Relaxed structures: MnZn3

Biaxial strain was applied to MnZn3 in the (001) plane. Positive strain is tensile. The atoms and the rest of the lattice relaxed, so that the only stress is the imposed one.

MnZn3 (P4/mmm), spin-polarized, relaxed in PBEsol (GPAW):
{"group": "P4/mmm", "cell": {"a": 3.798, "c": 3.602}, "sites": [["Mn", "1a", 0, 0, 0], ["Zn", "1c", 0.5, 0.5, 0], ["Zn", "2e", 0, 0.5, 0.5]]}

MnZn3 (P4/mmm), -0.8% biaxial strain in the (001) plane, spin-polarized, relaxed in PBEsol (GPAW):
{"group": "P4/mmm", "cell": {"a": 3.767, "c": 3.634}, "sites": [["Mn", "1a", 0, 0, 0], ["Zn", "1c", 0.5, 0.5, 0], ["Zn", "2e", 0, 0.5, 0.5]]}

MnZn3 (P4/mmm), +0.8% biaxial strain in the (001) plane, spin-polarized, relaxed in PBEsol (GPAW):
{"group": "P4/mmm", "cell": {"a": 3.827, "c": 3.572}, "sites": [["Mn", "1a", 0, 0, 0], ["Zn", "1c", 0.5, 0.5, 0], ["Zn", "2e", 0, 0.5, 0.5]]}

MnZn3 (P4/mmm), +1.6% biaxial strain in the (001) plane, spin-polarized, relaxed in PBEsol (GPAW):
{"group": "P4/mmm", "cell": {"a": 3.858, "c": 3.539}, "sites": [["Mn", "1a", 0, 0, 0], ["Zn", "1c", 0.5, 0.5, 0], ["Zn", "2e", 0, 0.5, 0.5]]}

MnZn3 (P4/mmm), +1.6% biaxial strain in the (001) plane, other dimensions held, spin-polarized, relaxed in PBEsol (GPAW):
{"group": "P4/mmm", "cell": {"a": 3.858, "c": 3.603}, "sites": [["Mn", "1a", 0, 0, 0], ["Zn", "1c", 0.5, 0.5, 0], ["Zn", "2e", 0, 0.5, 0.5]]}
